Relaxed structures: Ni2AuSn4

In Ni2AuSn4, one Au atom in 4 was replaced by Mg, As or Mo. All runs used one cell of 28 atoms, in which the atoms and the lattice relaxed.

Ni2AuSn4 (R-3m), relaxed in HSE03:
{"group": "R-3m", "cell": {"a": 4.234, "c": 26.624}, "sites": [["Au", "3a", 0, 0, 0], ["Ni", "6c", 0, 0, 0.0997], ["Sn", "6c", 0, 0, 0.2003], ["Sn", "6c", 0, 0, 0.3896]]}

Mg substituting for Au in Ni2AuSn4 (R-3m), 1 in 4, relaxed in r2SCAN:
{"group": "R-3m", "cell": {"a": 8.497, "c": 26.714}, "sites": [["Au", "9e", 0, 0.5, 0], ["Mg", "3a", 0, 0, 0], ["Ni", "6c", 0, 0, 0.0976], ["Ni", "18h", 0.0017, 0.5009, 0.8994], ["Sn", "6c", 0, 0, 0.199], ["Sn", "6c", 0, 0, 0.3895], ["Sn", "18h", 0.0011, 0.5006, 0.2012], ["Sn", "18h", 0.0086, 0.5043, 0.3917]]}

Mg substituting for Au in Ni2AuSn4 (R-3m), 1 in 4, relaxed in PBEsol:
{"group": "R-3m", "cell": {"a": 8.459, "c": 26.576}, "sites": [["Au", "9e", 0, 0.5, 0], ["Mg", "3a", 0, 0, 0], ["Ni", "6c", 0, 0, 0.0974], ["Ni", "18h", 0.0018, 0.5009, 0.8996], ["Sn", "6c", 0, 0, 0.1989], ["Sn", "6c", 0, 0, 0.3889], ["Sn", "18h", 0.0012, 0.5006, 0.2012], ["Sn", "18h", 0.0089, 0.5044, 0.3911]]}

Mg substituting for Au in Ni2AuSn4 (R-3m), 1 in 4, relaxed in HSE06:
{"group": "R-3m", "cell": {"a": 8.462, "c": 26.761}, "sites": [["Au", "9e", 0, 0.5, 0], ["Mg", "3a", 0, 0, 0], ["Ni", "6c", 0, 0, 0.0972], ["Ni", "18h", 0.0019, 0.501, 0.899], ["Sn", "6c", 0, 0, 0.1987], ["Sn", "6c", 0, 0, 0.3898], ["Sn", "18h", 0.0008, 0.5004, 0.2012], ["Sn", "18h", 0.0099, 0.5049, 0.3918]]}

Mg substituting for Au in Ni2AuSn4 (R-3m), 1 in 4, relaxed in HSE03:
{"group": "R-3m", "cell": {"a": 8.478, "c": 26.796}, "sites": [["Au", "9e", 0, 0.5, 0], ["Mg", "3a", 0, 0, 0], ["Ni", "6c", 0, 0, 0.0973], ["Ni", "18h", 0.0019, 0.501, 0.899], ["Sn", "6c", 0, 0, 0.1987], ["Sn", "6c", 0, 0, 0.3898], ["Sn", "18h", 0.0008, 0.5004, 0.2011], ["Sn", "18h", 0.0097, 0.5049, 0.3917]]}

As substituting for Au in Ni2AuSn4 (R-3m), 1 in 4, relaxed in r2SCAN:
{"group": "R-3m", "cell": {"a": 8.561, "c": 26.324}, "sites": [["As", "3a", 0, 0, 0], ["Au", "9e", 0, 0.5, 0], ["Ni", "6c", 0, 0, 0.0939], ["Ni", "18h", 0.0014, 0.5007, 0.899], ["Sn", "6c", 0, 0, 0.198], ["Sn", "6c", 0, 0, 0.3906], ["Sn", "18h", 0.0009, 0.5004, 0.7983], ["Sn", "18h", 0.0119, 0.5059, 0.3899]]}

As substituting for Au in Ni2AuSn4 (R-3m), 1 in 4, relaxed in PBEsol:
{"group": "R-3m", "cell": {"a": 8.519, "c": 26.196}, "sites": [["As", "3a", 0, 0, 0], ["Au", "9e", 0, 0.5, 0], ["Ni", "6c", 0, 0, 0.0937], ["Ni", "18h", 0.0015, 0.5008, 0.8992], ["Sn", "6c", 0, 0, 0.1981], ["Sn", "6c", 0, 0, 0.3898], ["Sn", "18h", 0.001, 0.5005, 0.7982], ["Sn", "18h", 0.0116, 0.5058, 0.3894]]}

As substituting for Au in Ni2AuSn4 (R-3m), 1 in 4, relaxed in HSE06:
{"group": "R-3m", "cell": {"a": 8.536, "c": 26.293}, "sites": [["As", "3a", 0, 0, 0], ["Au", "9e", 0, 0.5, 0], ["Ni", "6c", 0, 0, 0.0936], ["Ni", "18h", 0.0016, 0.5008, 0.8987], ["Sn", "6c", 0, 0, 0.1977], ["Sn", "6c", 0, 0, 0.3907], ["Sn", "18h", 0.0011, 0.5005, 0.7984], ["Sn", "18h", 0.0119, 0.5059, 0.3898]]}

As substituting for Au in Ni2AuSn4 (R-3m), 1 in 4, relaxed in HSE03:
{"group": "R-3m", "cell": {"a": 8.551, "c": 26.34}, "sites": [["As", "3a", 0, 0, 0], ["Au", "9e", 0, 0.5, 0], ["Ni", "6c", 0, 0, 0.0937], ["Ni", "18h", 0.0016, 0.5008, 0.8988], ["Sn", "6c", 0, 0, 0.1978], ["Sn", "6c", 0, 0, 0.3907], ["Sn", "18h", 0.0011, 0.5005, 0.7984], ["Sn", "18h", 0.0117, 0.5059, 0.3898]]}

Mo substituting for Au in Ni2AuSn4 (R-3m), 1 in 4, relaxed in r2SCAN:
{"group": "R-3m", "cell": {"a": 8.47, "c": 26.603}, "sites": [["Au", "9e", 0, 0.5, 0], ["Mo", "3a", 0, 0, 0], ["Ni", "6c", 0, 0, 0.0957], ["Ni", "18h", 0.003, 0.5015, 0.9008], ["Sn", "6c", 0, 0, 0.1995], ["Sn", "6c", 0, 0, 0.3889], ["Sn", "18h", 0.0006, 0.5003, 0.7993], ["Sn", "18h", 0.0025, 0.5013, 0.613]]}

Mo substituting for Au in Ni2AuSn4 (R-3m), 1 in 4, relaxed in PBEsol:
{"group": "R-3m", "cell": {"a": 8.426, "c": 26.498}, "sites": [["Au", "9e", 0, 0.5, 0], ["Mo", "3a", 0, 0, 0], ["Ni", "6c", 0, 0, 0.0959], ["Ni", "18h", 0.0031, 0.5015, 0.901], ["Sn", "6c", 0, 0, 0.1997], ["Sn", "6c", 0, 0, 0.3883], ["Sn", "18h", 0.0004, 0.5002, 0.7993], ["Sn", "18h", 0.003, 0.5015, 0.6136]]}

Mo substituting for Au in Ni2AuSn4 (R-3m), 1 in 4, relaxed in HSE06:
{"group": "R-3m", "cell": {"a": 8.442, "c": 26.582}, "sites": [["Au", "9e", 0, 0.5, 0], ["Mo", "3a", 0, 0, 0], ["Ni", "6c", 0, 0, 0.0958], ["Ni", "18h", 0.0029, 0.5015, 0.9006], ["Sn", "6c", 0, 0, 0.1994], ["Sn", "6c", 0, 0, 0.3891], ["Sn", "18h", 0.0012, 0.5006, 0.7993], ["Sn", "18h", 0.0031, 0.5015, 0.6131]]}

Mo substituting for Au in Ni2AuSn4 (R-3m), 1 in 4, relaxed in HSE03:
{"group": "R-3m", "cell": {"a": 8.453, "c": 26.641}, "sites": [["Au", "9e", 0, 0.5, 0], ["Mo", "3a", 0, 0, 0], ["Ni", "6c", 0, 0, 0.096], ["Ni", "18h", 0.0029, 0.5015, 0.9007], ["Sn", "6c", 0, 0, 0.1995], ["Sn", "6c", 0, 0, 0.3891], ["Sn", "18h", 0.0012, 0.5006, 0.7994], ["Sn", "18h", 0.0034, 0.5017, 0.6132]]}
